Magnetic moments of Dy5Co2Bi (I4/mcm)

The starting structure is Materials Project mp-1212904.

VASP relaxed the atoms and the lattice in PBE, with PBE PAW potentials (Co, Dy_3, Bi), a 520 eV cutoff, Gaussian smearing of 0.1 eV and 5×5×5 k-points along the computed cell's own vectors. The spins are collinear and spin–orbit coupling is left out, so no moment has an orbital part. An atom's moment is the part within a sphere round it, so the atoms' moments needn't add up to the cell's.

Computing times, on virtual CPUs of a shared Intel Xeon server
Method | k-points | Work | Runs | Total CPU time
PBE (VASP) | 5×5×5 | 1 cell of 16 atoms, relaxed | 5 | 4.1 h
A total includes any relaxation, mostly from another method's geometry, and further runs for band edges, spin states, other properties or references, whose cells and meshes can differ.

The 4f electrons of Dy are frozen in the core, as in Dy³⁺, so no computed moment includes theirs. By Hund's rules the free ion has 10 μB, from spin and orbit together, and a crystal's field can lower that. The PBE formation energy is against the pure elements, each relaxed by the same method, and has no fitted corrections. In a test on known compounds, such values lay typically 0.05 eV per atom from measured enthalpies, and over 0.18 in one case of ten. It doesn't show whether the crystal is stable against other compounds.

The crystal is tetragonal (I4/mcm). Its 16-atom cell in extended XYZ format, in Å:
16
Lattice="-3.8064 3.8064 6.8914 3.8064 -3.8064 6.8914 3.8064 3.8064 -6.8914" pbc="T T T"
Co 4.848 1.042 0
Co -1.042 2.764 6.891
Co 2.764 1.042 6.891
Co 1.042 2.764 0
Dy 0 0 0
Dy 0 0 6.891
Dy 1.2 5.007 1.774
Dy 2.606 -1.2 5.117
Dy 2.606 -1.2 8.666
Dy 2.606 1.2 1.774
Dy 2.606 1.2 -1.774
Dy 1.2 5.007 -1.774
Dy 1.2 2.606 5.117
Dy 1.2 2.606 8.666
Bi 0 0 3.446
Bi 0 0 10.337

Spin moments in μB, without the 4f electrons of Dy, in the same order of atoms:
PBE: 0.00 0.00 0.00 0.00 0.00 0.00 0.00 0.00 0.00 0.00 0.00 0.00 0.00 0.00 0.00 0.00

Net spin moment of the 16-atom cell, without the 4f electrons of Dy: PBE gives 0.01 μB
Formation energy: PBE gives −0.355 eV/atom
Volume: PBE gives 24.96 Å³ per atom

In PBE the state given has no atom with a moment of 0.1 μB or more, and no gap or one of under 0.1 eV. Its spins started with sizes of 2.5 μB on Co. The crystal was first relaxed from a start with parallel spins, and two other patterns of signs were then tried at that geometry. Both ended with much the same moments as the first. An order that wasn't tried may lie lower. The relaxation kept the symmetry of the atoms and their starting spins. Any distortions of under 0.02 Å were then averaged out.